SnHf2SiO8 (P2)

This crystal was built from SnGe2SiO8 (P2; itself made from GeO2 by substitution) by replacing Ge by Hf.

How was it computed?
The geometry is from PBE (VASP, 520 eV cutoff) under symmetry constraints. Single-point runs followed with the hybrid HSE06@PBE (GPAW).

Computing times, on virtual CPUs of a shared server
Method | k-points | One run
PBE (VASP) | 6×5×5 | not given
HSE06@PBE (GPAW) | 3×3×3 | 2.5 min on 4 CPUs
One run is the wall time to compute the 12-atom cell from scratch, at fixed geometry with those k-points, plus any analysis of its bands, orbitals and charges, which differs between methods.

The HSE06@PBE k-mesh misses a band edge, which was reached by a step of 0.09 eV along the PBE bands.

Where are the atoms?
data_SnHf2SiO8
_symmetry_space_group_name_H-M 'P2'
_symmetry_Int_Tables_number 3
_cell_length_a 4.714
_cell_length_b 5.577
_cell_length_c 5.09
_cell_angle_alpha 90
_cell_angle_beta 92.82
_cell_angle_gamma 90
loop_
_atom_site_label
_atom_site_fract_x
_atom_site_fract_y
_atom_site_fract_z
O1 0.7447 0.873 0.1516
O2 0.2886 0.6205 0.2866
O3 0.2169 0.1031 0.3448
O4 0.7246 0.412 0.1656
Si1 0.5 0.664 0
Hf1 0 0.1702 0
Hf2 0 0.8066 0.5
Sn1 0.5 0.342 0.5

Hf has 6 O at 2.02 to 2.21 Å; Si has 6 O at 1.79 to 1.93 Å; Sn has 6 O at 2.02 to 2.12 Å.

What is known of its stability?
At 0 K, PBE finds no imaginary vibration at the zone centre.

What does the calculation predict?
Property | Method and value
Band gap (eV) | PBE gives 3.58, HSE06@PBE gives 5.42
Formation energy (eV/atom) | PBE gives −2.762
Volume per atom (Å³) | PBE gives 11.14
Mean static permittivity | PBE gives 21.4
Bulk modulus (GPa) | PBE gives 196
Harmonic-mean electron mass (m_e) | PBE gives 1.649
Long-wavelength refractive index | PBE gives 2.12
Shear modulus (GPa) | PBE gives 85

In PBE the gap is indirect; the valence edge is mainly O p; the conduction edge is mainly Hf d and Sn s.